Crystal record: Ta3AlC (Cmcm)

This crystal was built from Ta3GaC (Cmcm) by replacing Ga by Al.

Method
We optimised the atoms and lattice with plane-wave r2SCAN in our DFT code, keeping the symmetry. For comparison we relaxed it with the hybrid HSE06 (our DFT code), PBEsol (our DFT code) and the machine-learned potential PET-OMAD-S.

Computing times, on virtual CPUs of a shared Intel Xeon server
Method | k-points | One run
r2SCAN (our DFT code) | 11×11×4 | 3 min on 1 CPU
PBEsol (our DFT code) | 11×11×4 | 83 s on 1 CPU
r2SCAN+SOC (our DFT code) | 11×11×4 | 3.6 min on 2 CPUs
OFR2 (VASP) | 11×11×4 | not given
HSE06 (our DFT code) | 10×10×4 | 1.7 min on 8 CPUs
HSE03 (our DFT code) | 10×10×4 | 73 s on 8 CPUs
PET-OMAD-S | n/a | under 1 s on 1 CPU
One run is the wall time to compute the 10-atom cell from scratch, at fixed geometry with those k-points, plus any analysis of its bands, orbitals and charges, which differs between methods.

The formation energy's elemental references include diamond-cubic C. HSE06 tends to make a metal's bands too wide and its moments too large, so a GGA is often nearer to measurement. The density of states is a broadened average over interpolated bands, and can be 20% or more from the value at the Fermi level itself.

Structure
data_Ta3AlC
_symmetry_space_group_name_H-M 'Cmcm'
_symmetry_Int_Tables_number 63
_cell_length_a 3.176
_cell_length_b 10.95
_cell_length_c 8.491
_cell_angle_alpha 90
_cell_angle_beta 90
_cell_angle_gamma 90
loop_
_atom_site_label
_atom_site_fract_x
_atom_site_fract_y
_atom_site_fract_z
C1 0 0 0
Al1 0 0.256 0.25
Ta1 0 0.0446 0.75
Ta2 0 0.6333 0.0444

Properties
Formation energy (eV/atom): r2SCAN gives −0.536, HSE06 gives −0.582, PBEsol gives −0.482, PET-OMAD-S gives −0.508
Volume per atom (Å³): r2SCAN gives 14.76, HSE06 gives 14.71, PBEsol gives 14.59, PET-OMAD-S gives 14.63
Bulk modulus (GPa): PBEsol gives 218, PET-OMAD-S gives 193
Density of states at E_F (states/eV per atom): r2SCAN gives 0.34, HSE06 gives 0.26, PBEsol gives 0.37
Shear modulus (GPa): PBEsol gives 103, PET-OMAD-S gives 97
Debye temperature from elasticity (K): PBEsol gives 380, PET-OMAD-S gives 367

It has no band gap in r2SCAN, and the states at the Fermi level are mainly Ta d. It has none in HSE06 or HSE03 either.

Stability
At 0 K, r2SCAN finds no imaginary vibration at the zone centre.